Relaxed structures: W3GeSi5

One point defect at a time was put into W3GeSi5: Si vacancy (next to 1 Ge, 4 Si and 5 W); W vacancy (next to 1 Ge and 9 Si). The perfect cell has 27 atoms. Its lattice was held, and the atoms relaxed.

A neutral Si vacancy (next to 1 Ge, 4 Si and 5 W) in W3GeSi5 (Fmm2), 27-atom cell, relaxed in PBEsol (GPAW):
26
Lattice="0 0 -7.8853 -6.8409 0 -3.9426 0 6.8409 3.9426" pbc="T T T"
Si -6.799 0.048 -9.226
Ge -4.561 0.128 -7.939
Si -6.762 2.277 -7.896
Si -2.359 2.277 -7.896
Si -4.561 4.464 -7.899
W -0.071 2.292 -6.59
W -2.268 4.557 -6.558
W -4.561 6.757 -6.608
W -4.561 2.289 -6.454
Si -6.837 2.311 -5.246
Si -2.284 2.311 -5.246
Si -4.561 4.539 -5.243
Si -2.28 4.571 -3.937
Si -4.561 2.272 -3.782
W -2.21 2.292 -2.647
W -4.561 4.613 -2.646
W -0.012 4.557 -2.615
W -2.274 6.829 -2.637
Si -2.322 0.048 -1.341
Si -6.789 4.485 -1.335
Si -2.332 4.485 -1.335
Si -4.561 6.835 -1.314
Si -0.001 4.571 0.006
Ge -2.276 6.835 -0.02
W -0.006 6.829 1.306
Ge -0.004 6.835 3.922

A neutral W vacancy (next to 1 Ge and 9 Si) in W3GeSi5 (Fmm2), 27-atom cell, relaxed in PBEsol (GPAW):
26
Lattice="0 0 -7.8853 -6.8409 0 -3.9426 0 6.8409 3.9426" pbc="T T T"
Ge -4.564 0.003 -7.897
Si -4.573 4.559 -7.881
Si -2.279 2.278 -7.847
W -4.577 2.293 -6.559
W -2.285 4.55 -6.561
Si -4.575 0.004 -5.258
Si -2.238 2.3 -5.316
Si -4.568 4.524 -5.261
Ge -2.277 0.003 -3.954
Si -4.562 2.278 -3.904
Si 0 2.271 -3.91
Si -2.268 4.559 -3.938
W 0 0.014 -2.63
W -2.264 2.293 -2.616
W 0 4.538 -2.62
W -4.556 4.55 -2.618
W -2.29 6.833 -2.63
Si -4.603 2.3 -1.373
Si 0 2.312 -1.359
Si -2.265 0.004 -1.316
Si -2.273 4.524 -1.318
Si 0 6.839 -1.348
Ge 0 0.09 0.047
Si 0 4.535 0.049
W -4.551 6.833 1.313
Si 0 4.506 2.579
